VAu2 (P6/mmm)

VAu2 was derived from NbAu2 (P6/mmm) by replacing Nb by V.

How was it computed?
Structure relaxed by PBEsol in the program GPAW. Relaxed separately: the machine-learned potential MACE-MPA-0 and r2SCAN (VASP).

Computing times, on virtual CPUs of a shared Intel Xeon server
Method | k-points | One run
PBEsol (GPAW) | 9×9×13 | 34 s on 2 CPUs
r2SCAN (VASP) | 9×9×13 | not given
OFR2 (VASP) | 9×9×13 | not given
RPA@r2SCAN (VASP) | n/a | not given
MACE-MPA-0 | n/a | under 1 s on 1 CPU
PBEsol+DMFT (w2dynamics) | 24×16×16 | not given
One run is the wall time to compute the 3-atom cell from scratch, at fixed geometry with those k-points, plus any analysis of its bands, orbitals and charges, which differs between methods. The RPA's time for a cell covers about twenty starts of its program, on the primitive cell and several k-meshes, which count as one run. DMFT's k-points and times are for primitive cells, which can have fewer atoms, and one run covers its bands and all the iterations of its loop.

A machine-learned potential finds that this structure, once disturbed, distorts and gains at least 14 meV per atom. The properties listed below are for a state without spin. A further run found that under PBEsol a magnetic state lies lower, so the missing moment comes from the set-up and isn't that functional's prediction. Bulk VAu2 was computed without spin, since parallel spins gain little or nothing in it. At its relaxed geometry under PBEsol, an antiparallel start keeps its moments and ends about 60 meV per magnetic atom lower, so the moment, gap and stability given are not the ground state's. The density of states is a broadened average over interpolated bands, and can be 20% or more from the value at the Fermi level itself.

Where are the atoms?
The crystal is hexagonal (P6/mmm). Its primitive cell in fractional coordinates:
a, b, c = 4.572, 4.572, 2.668 Å; α, β, γ = 90°, 90°, 120°
V 0 0 0
Au 0.3333 0.6667 0.5
Au 0.6667 0.3333 0.5

What does the calculation predict?
Formation energy (eV/atom): PBEsol gives 0.096, MACE-MPA-0 gives 0.183, r2SCAN gives 0.112
Volume per atom (Å³): PBEsol gives 16.09, MACE-MPA-0 gives 16.83, r2SCAN gives 16.20
Bulk modulus (GPa): PBEsol gives 194, MACE-MPA-0 gives 124, r2SCAN gives 186
Density of states at E_F (states/eV per atom): PBEsol gives 0.69, r2SCAN gives 0.60
Shear modulus (GPa): PBEsol gives 49, MACE-MPA-0 gives 19, r2SCAN gives 46
Debye temperature from elasticity (K): PBEsol gives 239, MACE-MPA-0 gives 150, r2SCAN gives 232

It has no band gap in PBEsol, and the states at the Fermi level are mainly V d. Dynamical mean-field theory (PBEsol+DMFT in w2dynamics; U = 4.9 eV and J = 0.64 eV on V d) describes the paramagnet at 600 K. Such results depend on U and J. The paramagnet is a metal whose quasiparticles are damped, so its mass enhancement is rough. It has a mass enhancement of 2.8 and unscreened d moments of up to 1.7 μB.

What has been measured?
A sample of this composition has been made, with a cell that fits Cmcm (quoted by Schubert and Stolz, 1962).

What is known of its stability?
At 0 K, PBEsol finds no imaginary vibration at the zone centre, though local-orbital PBEsol in the program SIESTA finds it unstable, with imaginary vibration at the zone centre (down to 38i cm⁻¹). In PBEsol it is unstable against its elements, as long as it has no moment. The RPA's numerical error is about 5 meV per atom in a crystal with a clear gap and 15 in one without, or at times three times that, so it doesn't resolve smaller differences. In RPA@r2SCAN (VASP), at the PBEsol geometry and so with some strain energy, this crystal's formation energy from the elements is 0.067 eV/atom.